Relaxed structures: NbPS

Films of NbPS with (001) faces were cut to different thicknesses. Each has the bulk's composition, and bare surfaces. The in-plane lattice was held at the bulk's, and all atoms relaxed.

The (001) surface of NbPS (Immm), 6.0 Å film, relaxed in PBEsol (VASP):
6
Lattice="4.6854 0 0 0 3.3882 0 0 0 18.0447" pbc="T T F"
S 2.343 1.694 6.669
Nb 0 1.694 7.6
P 1.234 0 9.022
P 3.452 0 9.022
Nb 0 1.694 10.445
S 2.343 1.694 11.375

The (001) surface of NbPS (Immm), 11.9 Å film, relaxed in PBEsol (VASP):
12
Lattice="4.6854 0 0 0 3.3882 0 0 0 23.9969" pbc="T T F"
S 2.343 1.694 6.685
Nb 0 1.694 7.632
P 1.221 0 9.03
P 3.465 0 9.03
Nb 0 1.694 10.557
S 2.343 1.694 11.545
S 0 0 12.451
Nb 2.343 0 13.44
P 1.122 1.694 14.967
P 3.563 1.694 14.967
Nb 2.343 0 16.364
S 0 0 17.312

The (001) surface of NbPS (Immm), 17.9 Å film, relaxed in PBEsol (VASP):
18
Lattice="4.6854 0 0 0 3.3882 0 0 0 29.9491" pbc="T T F"
S 2.343 1.694 6.682
Nb 0 1.694 7.627
P 1.222 0 9.029
P 3.463 0 9.029
Nb 0 1.694 10.552
S 2.343 1.694 11.548
S 0 0 12.45
Nb 2.343 0 13.483
P 1.116 1.694 14.975
P 3.569 1.694 14.975
Nb 2.343 0 16.466
S 0 0 17.499
S 2.343 1.694 18.401
Nb 0 1.694 19.397
P 1.222 0 20.92
P 3.463 0 20.92
Nb 0 1.694 22.322
S 2.343 1.694 23.267
